Relaxed structures: TeSe2

Hydrostatic pressure was applied to TeSe2. The atoms and the lattice relaxed at each pressure.

TeSe2 (C2), at 2 GPa, relaxed in r2SCAN+D3(BJ) (VASP) (doubtful: two programs disagree under rev-vdW-DF2):
{"group": "C2", "cell": {"a": 7.234, "b": 4.08, "c": 5.374, "beta": 91.11}, "sites": [["Se", "4c", 0.1215, 0.6185, 0.6612], ["Te", "2a", 0, 0.0244, 0]]}

TeSe2 (C2), at 2 GPa, relaxed in rev-vdW-DF2 (Quantum ESPRESSO) (doubtful: two programs disagree under rev-vdW-DF2):
{"group": "C2", "cell": {"a": 7.13, "b": 4.004, "c": 5.448, "beta": 91.2}, "sites": [["Se", "4c", 0.1283, 0.6065, 0.6631], ["Te", "2a", 0, 0.0485, 0]]}

TeSe2 (C2), at 2 GPa, relaxed in optB88-vdW (VASP):
{"group": "C2", "cell": {"a": 7.201, "b": 4.077, "c": 5.456, "beta": 91.13}, "sites": [["Se", "4c", 0.1276, 0.6124, 0.6628], ["Te", "2a", 0, 0.0367, 0]]}

TeSe2 (C2), at 2 GPa, relaxed in r2SCAN+rVV10 (VASP):
{"group": "C2", "cell": {"a": 7.234, "b": 4.084, "c": 5.386, "beta": 91.07}, "sites": [["Se", "4c", 0.1221, 0.6182, 0.6611], ["Te", "2a", 0, 0.025, 0]]}

TeSe2 (C2), at 4 GPa, relaxed in r2SCAN+D3(BJ) (VASP) (doubtful: two programs disagree under rev-vdW-DF2):
{"group": "C2", "cell": {"a": 7.011, "b": 3.983, "c": 5.385, "beta": 90.99}, "sites": [["Se", "4c", 0.1262, 0.6134, 0.6621], ["Te", "2a", 0, 0.0346, 0]]}

TeSe2 (C2), at 4 GPa, relaxed in rev-vdW-DF2 (Quantum ESPRESSO) (doubtful: two programs disagree under rev-vdW-DF2):
{"group": "C2", "cell": {"a": 6.96, "b": 3.931, "c": 5.449, "beta": 91.05}, "sites": [["Se", "4c", 0.1321, 0.6019, 0.6636], ["Te", "2a", 0, 0.0576, 0]]}

TeSe2 (C2), at 4 GPa, relaxed in optB88-vdW (VASP):
{"group": "C2", "cell": {"a": 7.026, "b": 3.994, "c": 5.455, "beta": 90.99}, "sites": [["Se", "4c", 0.1315, 0.6078, 0.6633], ["Te", "2a", 0, 0.0459, 0]]}

TeSe2 (started in C2), at 8 GPa, relaxed in r2SCAN+D3(BJ) (VASP) (doubtful: two programs disagree under rev-vdW-DF2):
{"group": "P-3m1", "cell": {"a": 3.806, "c": 5.572}, "sites": [["Se", "2d", "1/3", "2/3", 0.6962], ["Te", "1a", 0, 0, 0]]}

TeSe2 (started in C2), at 8 GPa, relaxed in rev-vdW-DF2 (Quantum ESPRESSO) (doubtful: two programs disagree under rev-vdW-DF2):
{"group": "C2/m", "cell": {"a": 6.637, "b": 3.832, "c": 5.521, "beta": 90.03}, "sites": [["Se", "4i", 0.1666, 0, 0.6874], ["Te", "2b", 0, 0.5, 0]]}

TeSe2 (started in C2), at 8 GPa, relaxed in optB88-vdW (VASP):
{"group": "P-3m1", "cell": {"a": 3.86, "c": 5.543}, "sites": [["Se", "2d", "1/3", "2/3", 0.6882], ["Te", "1a", 0, 0, 0]]}
